Relaxed structures: Y4RuIr2

One point defect at a time was put into Y4RuIr2: Y-on-Ir antisite; H interstitial. The perfect cell has 28 atoms. Its lattice was held, and the atoms relaxed.

A neutral Y-on-Ir antisite in Y4RuIr2 (R-3m), 28-atom cell, relaxed in r2SCAN:
{"group": "R3m", "cell": {"a": 9.607, "c": 23.464}, "sites": [["Ir", "3a", 0, 0, 0.2511], ["Ir", "9b", 0.1671, 0.3343, 0.0842], ["Ir", "9b", 0.1676, 0.3352, 0.5839], ["Ru", "3a", 0, 0, 0.9991], ["Ru", "9b", 0.1754, 0.3508, 0.3381], ["Y", "3a", 0, 0, 0.1263], ["Y", "3a", 0, 0, 0.374], ["Y", "3a", 0, 0, 0.6063], ["Y", "3a", 0, 0, 0.7309], ["Y", "3a", 0, 0, 0.8795], ["Y", "9b", 0.0111, 0.5056, 0.8761], ["Y", "9b", 0.0267, 0.5133, 0.1293], ["Y", "9b", 0.1674, 0.3347, 0.9579], ["Y", "9b", 0.1764, 0.3528, 0.708]]}

A neutral Y-on-Ir antisite in Y4RuIr2 (R-3m), 28-atom cell, relaxed in PBEsol:
{"group": "R3m", "cell": {"a": 9.524, "c": 23.192}, "sites": [["Ir", "3a", 0, 0, 0.2513], ["Ir", "9b", 0.1672, 0.3345, 0.0838], ["Ir", "9b", 0.1679, 0.3357, 0.5843], ["Ru", "3a", 0, 0, 0.9989], ["Ru", "9b", 0.1749, 0.3497, 0.3378], ["Y", "3a", 0, 0, 0.1262], ["Y", "3a", 0, 0, 0.3744], ["Y", "3a", 0, 0, 0.607], ["Y", "3a", 0, 0, 0.732], ["Y", "3a", 0, 0, 0.8788], ["Y", "9b", 0.0101, 0.5051, 0.876], ["Y", "9b", 0.0245, 0.5123, 0.1292], ["Y", "9b", 0.1674, 0.3348, 0.9577], ["Y", "9b", 0.1759, 0.3518, 0.7084]]}

A neutral Y-on-Ir antisite in Y4RuIr2 (R-3m), 28-atom cell, relaxed in r2SCAN+D3(BJ):
{"group": "R3m", "cell": {"a": 9.557, "c": 23.342}, "sites": [["Ir", "3a", 0, 0, 0.2513], ["Ir", "9b", 0.1672, 0.3343, 0.0842], ["Ir", "9b", 0.1677, 0.3354, 0.584], ["Ru", "3a", 0, 0, 0.9991], ["Ru", "9b", 0.1749, 0.3497, 0.3378], ["Y", "3a", 0, 0, 0.1264], ["Y", "3a", 0, 0, 0.3746], ["Y", "3a", 0, 0, 0.6064], ["Y", "3a", 0, 0, 0.731], ["Y", "3a", 0, 0, 0.879], ["Y", "9b", 0.0107, 0.5054, 0.8759], ["Y", "9b", 0.0248, 0.5124, 0.1294], ["Y", "9b", 0.1674, 0.3349, 0.9577], ["Y", "9b", 0.1761, 0.3521, 0.7083]]}

A neutral H interstitial in Y4RuIr2 (R-3m), 28-atom cell, relaxed in r2SCAN:
29
Lattice="0 5.5466 7.8212 -4.8035 -2.7733 7.8212 4.8035 -2.7733 7.8212" pbc="T T T"
Y 0.001 0 2.891
H 1.175 -0.678 4.893
Ir -0.006 0.004 5.887
Y -2.379 -1.412 6.807
Y 2.441 -1.409 6.842
Y 0.034 2.767 6.807
Ru -2.323 1.341 7.76
Y 0.025 -0.014 8.825
Ir 2.432 -1.403 9.748
Ir -2.379 -1.406 9.759
Ir 0.029 2.763 9.759
Y 0.029 -2.804 10.73
Y -2.384 1.377 10.727
Y 2.443 1.378 10.73
Y -2.346 -1.374 12.688
Y 2.404 -1.387 12.684
Y 0.017 2.719 12.688
Ir 0.018 -2.789 13.674
Ir -2.369 1.368 13.678
Ir 2.425 1.379 13.674
Y 0.033 -0.019 14.647
Ru -2.374 -1.4 15.626
Ru -4.773 2.756 15.624
Ru 0.026 2.756 15.626
Y 0.039 -2.785 16.612
Y -2.376 1.372 16.627
Y 2.432 1.36 16.612
Ir 0.036 -0.02 17.567
Y 0.022 -0.012 20.512

A neutral H interstitial in Y4RuIr2 (R-3m), 28-atom cell, relaxed in PBEsol:
29
Lattice="0 5.4988 7.7305 -4.7621 -2.7494 7.7305 4.7621 -2.7494 7.7305" pbc="T T T"
Y -0.002 0.001 2.86
H 1.186 -0.684 4.818
Ir -0.002 0.001 5.824
Y -2.359 -1.4 6.723
Y 0.033 2.744 6.723
Y 2.419 -1.396 6.759
Ru -2.302 1.329 7.671
Y 0.025 -0.014 8.732
Ir -2.359 -1.392 9.637
Ir 2.409 -1.39 9.629
Ir 0.027 2.74 9.637
Y 0.027 -2.78 10.607
Y -2.364 1.365 10.604
Y 2.421 1.367 10.607
Y -2.328 -1.362 12.541
Y 2.382 -1.375 12.536
Y 0.016 2.698 12.541
Ir 0.018 -2.764 13.525
Ir -2.35 1.357 13.528
Ir 2.403 1.367 13.525
Y 0.032 -0.018 14.471
Ru -2.355 -1.388 15.446
Ru -4.732 2.732 15.442
Ru 0.025 2.734 15.446
Y 0.037 -2.761 16.426
Y 2.41 1.349 16.426
Y -2.357 1.361 16.441
Ir 0.035 -0.02 17.355
Y 0.021 -0.012 20.274

A neutral H interstitial in Y4RuIr2 (R-3m), 28-atom cell, relaxed in r2SCAN+D3(BJ):
29
Lattice="0 5.5179 7.7807 -4.7786 -2.7589 7.7807 4.7786 -2.7589 7.7807" pbc="T T T"
Y 0 0 2.882
H 1.178 -0.68 4.862
Ir -0.005 0.003 5.856
Y -2.368 -1.405 6.766
Y 2.429 -1.402 6.802
Y 0.033 2.754 6.766
Ru -2.314 1.336 7.722
Y 0.024 -0.014 8.785
Ir -2.367 -1.398 9.708
Ir 2.418 -1.396 9.697
Ir 0.028 2.749 9.708
Y 0.028 -2.789 10.679
Y -2.372 1.37 10.677
Y 2.429 1.371 10.679
Y -2.335 -1.367 12.618
Y 2.391 -1.38 12.613
Y 0.017 2.706 12.618
Ir 0.019 -2.774 13.604
Ir -2.356 1.361 13.608
Ir 2.412 1.372 13.604
Y 0.033 -0.019 14.565
Ru -2.362 -1.393 15.545
Ru -4.748 2.742 15.543
Ru 0.026 2.743 15.545
Y 0.038 -2.77 16.533
Y -2.364 1.365 16.547
Y 2.419 1.353 16.533
Ir 0.035 -0.02 17.475
Y 0.022 -0.012 20.4
